Crystal record: CsAsSTe (R3m)

This crystal was derived from CsBiSTe (R3m) by replacing Bi by As.

How was it computed?
Our DFT code relaxed the cell in r2SCAN, with our DFT code's soft PAW datasets, plane waves to 500 eV, Gaussian smearing of 0.02 eV. A copy was also relaxed with the hybrid HSE06 (our DFT code) and PBEsol (our DFT code).

Computing times, on virtual CPUs of a shared AMD EPYC server
Method | k-points | One run
r2SCAN (our DFT code) | 9×9×9 | 81 s on 1 CPU
PBEsol (our DFT code) | 9×9×9 | 42 s on 1 CPU
HSE06 (our DFT code) | 4×4×4 | 66 s on 1 CPU
RPA@r2SCAN (VASP) | n/a | not given
One run is the wall time to compute the 4-atom cell from scratch, at fixed geometry with those k-points, plus any analysis of its bands, orbitals and charges, which differs between methods. Semilocal runs correct the energies, forces and stresses of HSE06 (our DFT code) for a coarse k-mesh, and a single run's time leaves them out. The RPA's time for a cell covers about twenty starts of its program, on the primitive cell and several k-meshes, which count as one run.

A machine-learned potential finds that this structure, once disturbed, distorts and gains at least 115 meV per atom. Spin-orbit coupling is left out of the properties listed below, though the crystal holds Te. The formation energy's elemental references include the S8 molecule. The HSE06 k-mesh is coarse, which can put its gap about 0.05 eV off.

Where are the atoms?
Trigonal, R3m (No. 160, hexagonal axes), with a = 4.104 Å, c = 25.307 Å
S 3a (0, 0, 0.7632)
Te 3a (0, 0, 0.2131)
Cs 3a (0, 0, 0.0015)
As 3a (0, 0, 0.4822)

What does the calculation predict?
Property | r2SCAN | HSE06 | PBEsol
Band gap (eV) | 1.18 | 1.47 | 1.01
Formation energy (eV/atom) | −0.505 | −0.423 | −0.476
Volume per atom (Å³) | 30.76 | 30.34 | 29.40
Bulk modulus (GPa) | n/a | n/a | 37
Harmonic-mean electron mass (m_e) | 0.163 | 0.162 | 0.143
Harmonic-mean hole mass (m_e) | n/a | 0.50 | n/a

In r2SCAN the gap is indirect; the valence edge is mainly S p and Te p. GAM in the program VASP disagrees on the formation energy, giving −0.247 eV/atom. The cohesive energies that follow leave out zero-point motion and spin-orbit coupling. Auxiliary-field quantum Monte Carlo (AFQMC, in our DFT code with VASP) gives a cohesive energy of 2.78 ± 0.05 eV/atom at the r2SCAN geometry, while PBEsol gives 3.06, r2SCAN gives 2.69, Hartree-Fock gives 0.71 and the RPA on Hartree-Fock's orbitals gives 2.28.

What is known of its stability?
At 0 K, r2SCAN finds it unstable, with imaginary vibration at the zone centre (down to 52i cm⁻¹), though PBEsol finds no imaginary vibration at the zone centre. The RPA's numerical error is about 5 meV per atom in a crystal with a clear gap and 15 in one without, or at times three times that, so it doesn't resolve smaller differences. In RPA@r2SCAN (VASP), at the r2SCAN geometry, this crystal's formation energy from the elements is −0.536 eV/atom.